Relaxed structures: LaY4Au5

The outermost plane of Au on both faces of a (110) film of LaY4Au5 was replaced by Ni, Cu or Ag. The film has 40 atoms in its cell. They relaxed, at the in-plane lattice that an earlier step gave it.

A (110) film of LaY4Au5, about 10 Å thick, relaxed in PBEsol:
40
Lattice="18.0038 0 0 0 5.053 0 0 0 20.5294" pbc="T T F"
La 0 2.526 6.364
Y 3.703 2.526 6.395
Y 14.301 2.526 6.395
Y 7.237 2.526 6.488
Y 10.767 2.526 6.488
Au 1.966 0 6.722
Au 16.038 0 6.722
Au 5.459 0 6.753
Au 9.002 0 6.767
Au 12.545 0 6.753
Au 2.043 2.526 8.752
Au 5.407 2.526 8.818
Au 12.597 2.526 8.818
Au 15.961 2.526 8.752
Au 9.002 2.526 8.874
Y 3.667 0 9.067
Y 7.215 0 9.072
Y 10.789 0 9.072
Y 14.337 0 9.067
La 0 0 9.184
La 0 2.526 11.345
Y 3.667 2.526 11.463
Y 7.215 2.526 11.457
Y 10.789 2.526 11.457
Y 14.337 2.526 11.463
Au 5.407 0 11.712
Au 9.002 0 11.656
Au 12.597 0 11.712
Au 2.043 0 11.777
Au 15.961 0 11.777
Au 1.966 2.526 13.807
Au 5.459 2.526 13.776
Au 9.002 2.526 13.762
Au 12.545 2.526 13.776
Au 16.038 2.526 13.807
Y 7.237 0 14.041
Y 10.767 0 14.041
Y 3.703 0 14.135
Y 14.301 0 14.135
La 0 0 14.166

A (110) film of LaY4Au5, about 10 Å thick, relaxed in r2SCAN:
40
Lattice="18.0038 0 0 0 5.053 0 0 0 20.5294" pbc="T T F"
La 0 2.526 6.202
Y 3.709 2.526 6.313
Y 14.295 2.526 6.313
Y 7.239 2.526 6.404
Y 10.765 2.526 6.404
Au 1.975 0 6.625
Au 16.028 0 6.625
Au 5.458 0 6.682
Au 9.002 0 6.696
Au 12.546 0 6.682
Au 2.024 2.526 8.691
Au 15.979 2.526 8.691
Au 5.406 2.526 8.778
Au 9.002 2.526 8.844
Au 12.598 2.526 8.778
Y 3.663 0 9.049
Y 7.211 0 9.046
Y 10.793 0 9.046
Y 14.341 0 9.049
La 0 0 9.093
La 0 2.526 11.437
Y 3.663 2.526 11.48
Y 7.211 2.526 11.484
Y 10.793 2.526 11.484
Y 14.341 2.526 11.48
Au 9.002 0 11.686
Au 2.024 0 11.838
Au 5.406 0 11.751
Au 12.598 0 11.751
Au 15.979 0 11.838
Au 5.458 2.526 13.847
Au 9.002 2.526 13.834
Au 12.546 2.526 13.847
Au 1.975 2.526 13.904
Au 16.028 2.526 13.904
Y 7.239 0 14.125
Y 10.765 0 14.125
Y 3.709 0 14.216
Y 14.295 0 14.216
La 0 0 14.328

A (110) film of LaY4Au5, about 10 Å thick, with Ni for the outermost Au, relaxed in PBEsol:
40
Lattice="18.0038 0 0 0 5.053 0 0 0 20.8047" pbc="T T F"
La 0 2.526 6.498
Y 3.727 2.526 6.641
Y 14.277 2.526 6.641
Y 7.229 2.526 6.687
Y 10.775 2.526 6.687
Ni 5.463 0 7.139
Ni 12.541 0 7.139
Ni 1.852 0 7.168
Ni 9.002 0 7.162
Ni 16.152 0 7.168
Au 1.965 2.526 8.843
Au 16.039 2.526 8.843
Au 9.002 2.526 8.95
Au 5.438 2.526 8.953
Au 12.566 2.526 8.953
La 0 0 9.149
Y 3.671 0 9.151
Y 7.217 0 9.157
Y 10.786 0 9.157
Y 14.333 0 9.151
Y 7.217 2.526 11.648
Y 10.786 2.526 11.648
La 0 2.526 11.656
Y 3.671 2.526 11.654
Y 14.333 2.526 11.654
Au 5.438 0 11.852
Au 9.002 0 11.855
Au 12.566 0 11.852
Au 1.965 0 11.962
Au 16.039 0 11.962
Ni 1.852 2.526 13.636
Ni 9.002 2.526 13.643
Ni 16.152 2.526 13.636
Ni 5.463 2.526 13.666
Ni 12.541 2.526 13.666
Y 7.229 0 14.118
Y 10.775 0 14.118
Y 3.727 0 14.163
Y 14.277 0 14.163
La 0 0 14.307

A (110) film of LaY4Au5, about 10 Å thick, with Ni for the outermost Au, relaxed in r2SCAN:
40
Lattice="18.0038 0 0 0 5.053 0 0 0 20.8047" pbc="T T F"
La 0 2.526 6.382
Y 3.721 2.526 6.567
Y 7.228 2.526 6.614
Y 10.776 2.526 6.614
Y 14.283 2.526 6.567
Ni 1.887 0 7.076
Ni 5.461 0 7.074
Ni 9.002 0 7.093
Ni 12.543 0 7.074
Ni 16.117 0 7.076
Au 1.963 2.526 8.803
Au 16.041 2.526 8.803
Au 5.438 2.526 8.916
Au 9.002 2.526 8.917
Au 12.566 2.526 8.916
La 0 0 9.085
Y 3.671 0 9.124
Y 7.217 0 9.128
Y 10.786 0 9.128
Y 14.333 0 9.124
La 0 2.526 11.719
Y 3.671 2.526 11.681
Y 7.217 2.526 11.677
Y 10.786 2.526 11.677
Y 14.333 2.526 11.681
Au 5.438 0 11.889
Au 9.002 0 11.888
Au 12.566 0 11.889
Au 1.963 0 12.002
Au 16.041 0 12.002
Ni 1.887 2.526 13.728
Ni 5.461 2.526 13.731
Ni 9.002 2.526 13.711
Ni 12.543 2.526 13.731
Ni 16.117 2.526 13.728
Y 3.721 0 14.237
Y 7.228 0 14.191
Y 10.776 0 14.191
Y 14.283 0 14.237
La 0 0 14.423

A (110) film of LaY4Au5, about 10 Å thick, with Cu for the outermost Au, relaxed in PBEsol:
40
Lattice="18.0038 0 0 0 5.053 0 0 0 20.8047" pbc="T T F"
La 0 2.526 6.601
Y 3.71 2.526 6.586
Y 14.294 2.526 6.586
Y 7.241 2.526 6.681
Y 10.763 2.526 6.681
Cu 1.957 0 7.002
Cu 5.463 0 7.001
Cu 9.002 0 7.008
Cu 12.541 0 7.001
Cu 16.047 0 7.002
Au 2.042 2.526 8.87
Au 5.412 2.526 8.91
Au 12.592 2.526 8.91
Au 15.962 2.526 8.87
Au 9.002 2.526 8.982
Y 3.677 0 9.2
Y 7.218 0 9.203
Y 10.786 0 9.203
Y 14.327 0 9.2
La 0 0 9.328
La 0 2.526 11.477
Y 3.677 2.526 11.605
Y 7.218 2.526 11.601
Y 10.786 2.526 11.601
Y 14.327 2.526 11.605
Au 9.002 0 11.822
Au 2.042 0 11.935
Au 5.412 0 11.895
Au 12.592 0 11.895
Au 15.962 0 11.935
Cu 1.957 2.526 13.803
Cu 5.463 2.526 13.804
Cu 9.002 2.526 13.796
Cu 12.541 2.526 13.804
Cu 16.047 2.526 13.803
Y 7.241 0 14.124
Y 10.763 0 14.124
La 0 0 14.204
Y 3.71 0 14.218
Y 14.294 0 14.218

A (110) film of LaY4Au5, about 10 Å thick, with Cu for the outermost Au, relaxed in r2SCAN:
40
Lattice="18.0038 0 0 0 5.053 0 0 0 20.8047" pbc="T T F"
La 0 2.526 6.442
Y 3.71 2.526 6.503
Y 14.293 2.526 6.503
Y 7.244 2.526 6.601
Y 10.76 2.526 6.601
Cu 1.98 0 6.907
Cu 5.455 0 6.935
Cu 9.002 0 6.94
Cu 12.549 0 6.935
Cu 16.024 0 6.907
Au 2.023 2.526 8.797
Au 15.98 2.526 8.797
Au 5.409 2.526 8.86
Au 9.002 2.526 8.941
Au 12.594 2.526 8.86
La 0 0 9.236
Y 3.671 0 9.183
Y 7.213 0 9.175
Y 10.79 0 9.175
Y 14.333 0 9.183
La 0 2.526 11.569
Y 3.671 2.526 11.622
Y 7.213 2.526 11.629
Y 10.79 2.526 11.629
Y 14.333 2.526 11.622
Au 5.409 0 11.945
Au 9.002 0 11.864
Au 12.594 0 11.945
Au 2.023 0 12.008
Au 15.98 0 12.008
Cu 1.98 2.526 13.898
Cu 5.455 2.526 13.869
Cu 9.002 2.526 13.865
Cu 12.549 2.526 13.869
Cu 16.024 2.526 13.898
Y 7.244 0 14.204
Y 10.76 0 14.204
Y 3.71 0 14.302
Y 14.293 0 14.302
La 0 0 14.362

A (110) film of LaY4Au5, about 10 Å thick, with Ag for the outermost Au, relaxed in PBEsol:
40
Lattice="18.0038 0 0 0 5.053 0 0 0 20.8047" pbc="T T F"
Y 3.698 2.526 6.502
Y 14.306 2.526 6.502
La 0 2.526 6.57
Y 7.235 2.526 6.607
Y 10.769 2.526 6.607
Ag 1.985 0 6.832
Ag 5.457 0 6.835
Ag 9.002 0 6.846
Ag 12.547 0 6.835
Ag 16.019 0 6.832
Au 2.072 2.526 8.851
Au 5.409 2.526 8.871
Au 9.002 2.526 8.936
Au 12.595 2.526 8.871
Au 15.932 2.526 8.851
Y 3.674 0 9.237
Y 7.216 0 9.241
Y 10.788 0 9.241
Y 14.33 0 9.237
La 0 0 9.436
La 0 2.526 11.368
Y 3.674 2.526 11.568
Y 7.216 2.526 11.564
Y 10.788 2.526 11.564
Y 14.33 2.526 11.568
Au 5.409 0 11.933
Au 9.002 0 11.869
Au 12.595 0 11.933
Au 2.072 0 11.954
Au 15.932 0 11.954
Ag 1.985 2.526 13.972
Ag 5.457 2.526 13.97
Ag 9.002 2.526 13.959
Ag 12.547 2.526 13.97
Ag 16.019 2.526 13.972
La 0 0 14.235
Y 7.235 0 14.198
Y 10.769 0 14.198
Y 3.698 0 14.302
Y 14.306 0 14.302

A (110) film of LaY4Au5, about 10 Å thick, with Ag for the outermost Au, relaxed in r2SCAN:
40
Lattice="18.0038 0 0 0 5.053 0 0 0 20.8047" pbc="T T F"
La 0 2.526 6.392
Y 3.702 2.526 6.408
Y 14.301 2.526 6.408
Y 7.237 2.526 6.512
Y 10.767 2.526 6.512
Ag 1.994 0 6.748
Ag 16.01 0 6.748
Ag 5.456 0 6.761
Ag 9.002 0 6.767
Ag 12.547 0 6.761
Au 2.05 2.526 8.771
Au 5.409 2.526 8.814
Au 12.595 2.526 8.814
Au 15.954 2.526 8.771
Au 9.002 2.526 8.875
Y 3.674 0 9.226
Y 7.214 0 9.216
Y 10.789 0 9.216
Y 14.329 0 9.226
La 0 0 9.36
La 0 2.526 11.444
Y 3.674 2.526 11.579
Y 7.214 2.526 11.588
Y 10.789 2.526 11.588
Y 14.329 2.526 11.579
Au 9.002 0 11.929
Au 2.05 0 12.034
Au 5.409 0 11.991
Au 12.595 0 11.991
Au 15.954 0 12.034
Ag 5.456 2.526 14.044
Ag 9.002 2.526 14.038
Ag 12.547 2.526 14.044
Ag 1.994 2.526 14.056
Ag 16.01 2.526 14.056
Y 7.237 0 14.292
Y 10.767 0 14.292
La 0 0 14.412
Y 3.702 0 14.396
Y 14.301 0 14.396
